Relaxed structures: TaMoCo4Pt2

In TaMoCo4Pt2, one Co atom in 16 (site 2 of 2) was replaced by Ni, Pd or Ir. All runs used one cell of 32 atoms, in which the atoms and the lattice relaxed.

TaMoCo4Pt2 (Amm2), spin-polarized, relaxed in PBEsol:
{"group": "Amm2", "cell": {"a": 4.197, "b": 5.374, "c": 8.965}, "sites": [["Co", "4d", 0, 0.2478, 0.0789], ["Co", "4e", 0.5, 0.2458, 0.4177], ["Mo", "2a", 0, 0, 0.3488], ["Pt", "2a", 0, 0, 0.8402], ["Pt", "2b", 0.5, 0, 0.1624], ["Ta", "2b", 0.5, 0, 0.6554]]}

Ni substituting for Co (site 2 of 2) in TaMoCo4Pt2 (Amm2), 1 in 16, spin-polarized, relaxed in PBEsol (doubtful):
32
Lattice="-4.2047 5.3823 0.0043 4.2047 5.3823 0.0043 0 -0.0073 -8.9609" pbc="T T T"
Co 0 1.327 -8.249
Co -0.001 4.038 -8.249
Co 0 6.709 -8.245
Co 0.001 9.421 -8.244
Ta -2.102 8.063 -7.559
Ta 2.102 8.06 -7.567
Pt -2.102 5.372 -7.498
Pt 2.102 5.374 -7.508
Pt 0.005 2.69 -5.913
Pt -0.005 8.072 -5.909
Mo 0.018 5.385 -5.835
Mo 4.187 5.385 -5.835
Ni -2.102 4.044 -5.225
Co 2.102 4.063 -5.215
Co -2.102 6.697 -5.206
Co 2.102 6.692 -5.214
Co -0.001 1.35 -3.775
Co 0.006 4.034 -3.771
Co 0.001 6.732 -3.77
Co -0.006 9.416 -3.767
Ta -2.102 5.383 -3.069
Ta 2.102 5.378 -3.078
Pt -2.102 2.69 -3.023
Pt -2.102 8.069 -3.018
Pt -0.001 0 -1.431
Mo 0.001 2.691 -1.354
Pt 0.001 5.382 -1.427
Mo -0.001 8.074 -1.35
Co -2.102 4.014 -0.732
Co 2.102 4.009 -0.733
Co -2.102 6.749 -0.731
Co 2.102 6.753 -0.735

Ni substituting for Co (site 2 of 2) in TaMoCo4Pt2 (Amm2), 1 in 16, spin-polarized, relaxed in r2SCAN (doubtful):
32
Lattice="-4.296 5.3885 0.004 4.296 5.3885 0.004 0 -0.0066 -9.0276" pbc="T T T"
Co 0 1.333 -8.323
Co 0.002 4.044 -8.324
Co 0 6.722 -8.319
Co -0.002 9.433 -8.32
Ta 2.148 2.691 -7.602
Ta 2.148 8.074 -7.611
Pt -2.148 5.379 -7.525
Pt 2.148 5.384 -7.542
Pt -0.005 2.695 -5.976
Pt 0.005 8.084 -5.972
Mo 0.019 5.392 -5.905
Mo 4.277 5.392 -5.905
Ni -2.148 4.061 -5.247
Co 2.148 4.071 -5.241
Co -2.148 6.711 -5.236
Co 2.148 6.695 -5.239
Co 0.004 1.343 -3.811
Co 0.007 4.017 -3.803
Co -0.004 6.731 -3.808
Co -0.007 9.406 -3.799
Ta -2.148 5.391 -3.072
Ta 2.148 5.388 -3.091
Pt -2.148 2.701 -3.035
Pt 2.148 2.693 -3.021
Pt -0.002 0.002 -1.466
Pt 0.002 5.39 -1.462
Mo 0 2.695 -1.39
Mo 0 8.083 -1.386
Co -2.148 4.011 -0.725
Co 2.148 4.005 -0.723
Co -2.148 6.761 -0.714
Co 2.148 6.77 -0.731

Pd substituting for Co (site 2 of 2) in TaMoCo4Pt2 (Amm2), 1 in 16, spin-polarized, relaxed in PBEsol:
32
Lattice="-4.221 5.385 0.0049 4.221 5.385 0.0049 0 -0.0081 -9.003" pbc="T T T"
Co -0.002 1.324 -8.294
Co -0.004 4.044 -8.288
Co 0.002 6.709 -8.289
Co 0.004 9.429 -8.284
Pt -2.111 5.392 -7.562
Pt 2.111 5.374 -7.553
Ta -2.111 8.067 -7.611
Ta 2.111 8.051 -7.631
Pt 0.051 2.672 -5.956
Pt -0.051 8.057 -5.951
Mo 0.054 5.409 -5.874
Mo 4.167 5.409 -5.874
Pd -2.111 4.033 -5.247
Co 2.111 4.067 -5.239
Co -2.111 6.704 -5.219
Co 2.111 6.694 -5.238
Co 0.006 1.348 -3.795
Co 0.035 4.031 -3.773
Co -0.006 6.733 -3.79
Co -0.035 9.416 -3.768
Ta 2.111 5.38 -3.096
Ta -2.111 5.404 -3.029
Pt -2.111 8.069 -3.026
Pt 2.111 8.058 -2.984
Mo 0.005 2.696 -1.354
Pt 0.005 5.386 -1.429
Pt 4.216 5.386 -1.429
Mo -0.005 8.081 -1.349
Co -2.111 4.015 -0.735
Co 2.111 4.016 -0.74
Co -2.111 6.757 -0.738
Co 2.111 6.75 -0.736

Pd substituting for Co (site 2 of 2) in TaMoCo4Pt2 (Amm2), 1 in 16, spin-polarized, relaxed in r2SCAN (doubtful):
32
Lattice="-4.3191 5.3929 0.0043 4.3191 5.3929 0.0043 0 -0.0071 -9.079" pbc="T T T"
Co -0.003 1.334 -8.378
Co -0.001 4.048 -8.374
Co 0.003 6.727 -8.374
Co 0.001 9.441 -8.37
Ta 2.16 2.691 -7.653
Ta 2.16 8.066 -7.676
Pt -2.16 5.402 -7.601
Pt 2.16 5.386 -7.593
Pt 0.039 2.68 -6.032
Mo 0.053 5.416 -5.961
Mo 4.266 5.416 -5.961
Pt -0.039 8.073 -6.027
Pd -2.16 4.056 -5.272
Co 2.16 4.084 -5.267
Co -2.16 6.721 -5.256
Co 2.16 6.699 -5.261
Co 0.007 1.338 -3.837
Co 0.032 4.018 -3.813
Co -0.007 6.731 -3.833
Co -0.032 9.411 -3.809
Ta 2.16 5.394 -3.101
Ta -2.16 5.417 -3.029
Pt -2.16 8.085 -3.026
Pt 2.16 8.077 -2.997
Pt 0.007 5.395 -1.466
Pt 4.312 5.395 -1.466
Mo 0.005 2.697 -1.397
Mo -0.005 8.09 -1.393
Co -2.16 4.011 -0.723
Co 2.16 4.01 -0.728
Co -2.16 6.775 -0.721
Co 2.16 6.77 -0.728

Ir substituting for Co (site 2 of 2) in TaMoCo4Pt2 (Amm2), 1 in 16, spin-polarized, relaxed in PBEsol:
32
Lattice="-4.2175 5.3857 -0.002 4.2175 5.3857 -0.002 0 0.0034 -9.0109" pbc="T T T"
Co -0.002 1.337 -8.308
Co 0.001 4.054 -8.306
Co 0.002 6.722 -8.311
Co -0.001 9.44 -8.308
Ta 2.109 2.699 -7.628
Pt -2.109 5.404 -7.58
Pt 2.109 5.388 -7.557
Ta 2.109 8.069 -7.642
Pt 0.043 2.673 -5.963
Pt -0.043 8.059 -5.965
Mo 0.03 5.408 -5.889
Mo 4.187 5.408 -5.889
Ir -2.109 4.044 -5.24
Co 2.109 4.067 -5.247
Co -2.109 6.71 -5.245
Co 2.109 6.728 -5.247
Co 0.013 1.357 -3.791
Co 0.016 4.023 -3.781
Co -0.013 6.743 -3.793
Co -0.016 9.409 -3.783
Ta 2.109 5.392 -3.112
Pt 2.109 2.701 -3.041
Ta -2.109 5.415 -3.046
Pt 2.109 8.06 -2.992
Mo 0.005 2.693 -1.36
Pt 0.006 5.386 -1.439
Pt 4.211 5.386 -1.439
Mo -0.005 8.078 -1.362
Co -2.109 4.012 -0.741
Co 2.109 4.019 -0.747
Co 2.109 6.749 -0.739
Co -2.109 6.764 -0.746

Ir substituting for Co (site 2 of 2) in TaMoCo4Pt2 (Amm2), 1 in 16, spin-polarized, relaxed in r2SCAN (doubtful):
32
Lattice="-4.3103 5.3969 -0.0022 4.3103 5.3969 -0.0022 0 0.0037 -9.0832" pbc="T T T"
Co -0.002 1.346 -8.385
Co 0 4.054 -8.385
Co 0.002 6.742 -8.387
Co 0 9.451 -8.387
Ta 2.155 2.705 -7.664
Ta 2.155 8.088 -7.673
Pt -2.155 5.416 -7.631
Pt 2.155 5.4 -7.596
Pt 0.04 2.676 -6.038
Mo 0.02 5.414 -5.961
Mo 4.291 5.414 -5.961
Pt -0.04 8.073 -6.04
Ir -2.155 4.08 -5.273
Co 2.155 4.095 -5.27
Co -2.155 6.726 -5.275
Co 2.155 6.73 -5.268
Co 0.005 1.353 -3.833
Co 0.02 4.03 -3.82
Co -0.005 6.75 -3.835
Co -0.02 9.427 -3.823
Ta -2.155 5.421 -3.067
Ta 2.155 5.404 -3.106
Pt 2.155 2.704 -3.038
Pt 2.155 8.083 -3.005
Pt 0.003 5.396 -1.474
Pt 4.307 5.396 -1.474
Mo 0.003 2.697 -1.402
Mo -0.003 8.094 -1.404
Co -2.155 4.013 -0.73
Co 2.155 4.021 -0.733
Co -2.155 6.79 -0.735
Co 2.155 6.771 -0.73
